Computed properties of MgZnSn (F-43m)

This crystal was derived from MgCuSn (F-43m) by replacing Cu by Zn.

We optimised the atoms and lattice with plane-wave PBEsol in VASP, keeping the symmetry. For comparison we relaxed it with the machine-learned potential PET-OMAD-S and TPSS (VASP).

Computing times, on virtual CPUs of a shared Intel Xeon server
Method | k-points | One run
PBEsol (VASP) | 10×10×10 | 19 s on 1 CPU
TPSS (VASP) | 10×10×10 | 3 min on 1 CPU
PET-OMAD-S | n/a | under 1 s on 1 CPU
One run is the wall time to compute the 3-atom cell from scratch, at fixed geometry with those k-points, plus any analysis of its bands, orbitals and charges, which differs between methods.

The thermal expansion is from quasi-harmonic theory to first order, for the perfect crystal. Against 85 measured crystals, PBEsol's mean coefficient was typically 8% off in insulators and 12% in metals, mostly too low, and one time in ten a quarter off or more. The phonons were computed in supercells, with k-meshes of their own and a smearing of 0.3 eV. The learned potential's expansion is only a rough guide: typically 10% off PBEsol's, and at times a third or more. A metal's electrons add a small part, which the learned potential leaves out. The heat capacity is that of harmonic phonons and any free electrons at the static lattice, with the work of expansion. Against 97 measured crystals, PBEsol's heat capacity was typically 1.5% off, and one time in ten 5% or more.

Formation energy (eV/atom): PBEsol gives −0.127, PET-OMAD-S gives −0.132, TPSS gives −0.085
Volume per atom (Å³): PBEsol gives 21.43, PET-OMAD-S gives 21.26, TPSS gives 21.77
Mean linear thermal expansion coefficient at 300 K (10⁻⁶/K): PBEsol gives 19.3, PET-OMAD-S gives 26.2
Heat capacity at constant pressure at 300 K (J/(K·mol of atoms)): PBEsol gives 24.7, PET-OMAD-S gives 25.2

It has no band gap in PBEsol.

At 0 K, PBEsol finds no imaginary vibration at the zone centre.

The crystal is cubic (F-43m). Its primitive cell in POSCAR format:
MgZnSn
1.0
0 3.1795 3.1795
3.1795 0 3.1795
3.1795 3.1795 0
Mg Zn Sn
1 1 1
Direct
0.25 0.25 0.25
0 0 0
0.75 0.75 0.75